Computed properties of W2GeSiO8 (Pmmm)

W2GeSiO8 was derived from Sn2GeSiO8 (Pmmm; itself made from SnO2 by substitution) by replacing Sn by W.

VASP relaxed the cell in PBE, with PBE PAW potentials (O, Si, Ge_d, W_sv), a 520 eV cutoff, Gaussian smearing of 0.1 eV. A copy was also relaxed with the machine-learned potential PET-OMAD-S.

Computing times, on virtual CPUs of a shared server
Method | k-points | One run
PBE (VASP) | 11×5×5 | 2.4 min on 2 CPUs
r2SCAN+rVV10 (VASP) | 11×5×5 | 5.3 min on 4 CPUs
PET-OMAD-S | n/a | under 1 s on 1 CPU
One run is the wall time to compute the 12-atom cell from scratch, at fixed geometry with those k-points, plus any analysis of its bands, orbitals and charges, which differs between methods.

Property | Method and value
Formation energy (eV/atom) | PBE gives −1.826
Volume per atom (Å³) | PBE gives 10.39, PET-OMAD-S gives 10.04
Bulk modulus (GPa) | PET-OMAD-S gives 252

It has no band gap in PBE, and the states at the Fermi level are mainly W d.

At 0 K, PET-OMAD-S finds it unstable, with imaginary vibration at the zone centre (down to 168i cm⁻¹).

The crystal is orthorhombic (Pmmm). Its primitive cell in POSCAR format:
W2GeSiO8
1.0
2.78 0 0
0 0 -6.6493
0 6.7469 0
O Si Ge W
8 1 1 2
Direct
0.5 0.6771 0.5
0.5 0.3229 0.5
0 0 0.7168
0 0 0.2832
0.5 0.2169 0
0.5 0.7831 0
0 0.5 0.2001
0 0.5 0.7999
0 0.5 0.5
0.5 0.5 0
0.5 0 0.5
0 0 0